Trigonal WHfCSi from first principles

WHfCSi was derived from WTiCSi (R3m; itself made from TaC by substitution) by replacing Ti by Hf.

VASP relaxed the cell in r2SCAN, with PBE PAW potentials (C, Si, Hf_pv, W_sv), a 520 eV cutoff, Gaussian smearing of 0.1 eV. A copy was also relaxed with PBE (Quantum ESPRESSO) and the machine-learned potential PET-OMAD-S.

Computing times, on virtual CPUs of a shared server
Method | k-points | One run
r2SCAN (VASP) | 14×14×14 | not given
r2SCAN (GPAW) | 14×14×14 | 7.8 min on 8 CPUs
r2SCAN+rVV10 (VASP) | 14×14×14 | not given
PET-OMAD-S | n/a | under 1 s on 1 CPU
One run is the wall time to compute the 4-atom cell from scratch, at fixed geometry with those k-points, plus any analysis of its bands, orbitals and charges, which differs between methods.

A machine-learned potential finds that this structure, once disturbed, distorts and gains at least 20 meV per atom. The density of states is a broadened average over interpolated bands, and can be 20% or more from the value at the Fermi level itself. The orbitals' densities at the program's own Fermi level add up to more than the r2SCAN density of states. Two such values in three are over 10% too low, and some by half. The formation energy's elemental references include diamond-cubic C. The Fermi velocity is from interpolated bands, which at times puts it 10 to 20% too low.

Property | r2SCAN | PBE | PET-OMAD-S
Formation energy (eV/atom) | −0.325 | −0.314 | −0.379
Volume per atom (Å³) | 14.23 | 14.38 | 13.98
Bulk modulus (GPa) | n/a | n/a | 185
Density of states at E_F (states/eV per atom) | 0.24 | 0.34 | n/a
Mean Fermi velocity (10⁵ m/s) | 3.8 | 3.8 | n/a

It has no band gap in r2SCAN, and the states at the Fermi level are mainly W d and Hf d.

At 0 K, PET-OMAD-S finds it unstable, with imaginary vibration in a supercell of 16 atoms (down to 80i cm⁻¹).

{"space_group": "R3m (No. 160, hexagonal axes)", "abc_angstrom": [3.243, 3.243, 18.753], "angles": [90, 90, 120], "sites": [["C", "3a", 0, 0, 0.2445], ["Si", "3a", 0, 0, 0.7579], ["Hf", "3a", 0, 0, 0.9773], ["W", "3a", 0, 0, 0.5203]]}